Relaxed structures: As2Se5

In As2Se5, one Se atom in 20 (next to 2 As) was replaced by Te or Bi. All runs used one cell of 28 atoms, in which the atoms and the lattice relaxed.

As2Se5 (Fdd2), relaxed in PBEsol:
{"group": "Fdd2", "cell": {"a": 11.747, "b": 29.691, "c": 5.896}, "sites": [["As", "16b", 0.0111, 0.3896, 0.4693], ["Se", "8a", 0, 0, 0.7012], ["Se", "16b", 0.071, 0.0996, 0.3399], ["Se", "16b", 0.1212, 0.4577, 0.4341]]}

Bi substituting for Se (next to 2 As) in As2Se5 (Fdd2), 1 in 20, relaxed in PBEsol:
28
Lattice="-0.5082 0.0396 5.5635 -5.8386 0.1168 -2.3089 0.6774 -27.8397 -0.1984" pbc="T T T"
Se -3.601 -21.925 -1.524
As -2.279 -23.926 -1.268
Se -4.447 -14.438 -0.649
Se -4.105 -25.15 -0.306
As -5.338 -16.697 -0.319
Se -0.744 -27.006 -0.193
As 0.57 -24.977 -0.083
Se -3.514 -6.922 -0.144
Se -3.301 -17.78 0.229
Se -1.171 -23.611 0.844
Se -1.601 -5.943 0.817
Se -0.759 -13.872 0.957
As -2.51 -3.756 1.152
Se -4.711 -7.888 1.627
Se -0.28 -2.96 1.755
As -3.482 -9.949 1.852
Se -2.966 -20.829 2.307
Se -4.693 -0.996 2.425
As -5.673 -3.144 2.775
Se -1.89 -13.11 2.925
Se -5.302 -11.138 2.87
As -0.625 -11.053 3.075
Se -1.463 -19.287 3.38
Se -3.49 -4.068 3.376
As -2.797 -17.328 3.619
Se -0.776 -0.125 3.793
Se -2.354 -9.652 3.962
Bi -0.44 -16.246 4.561
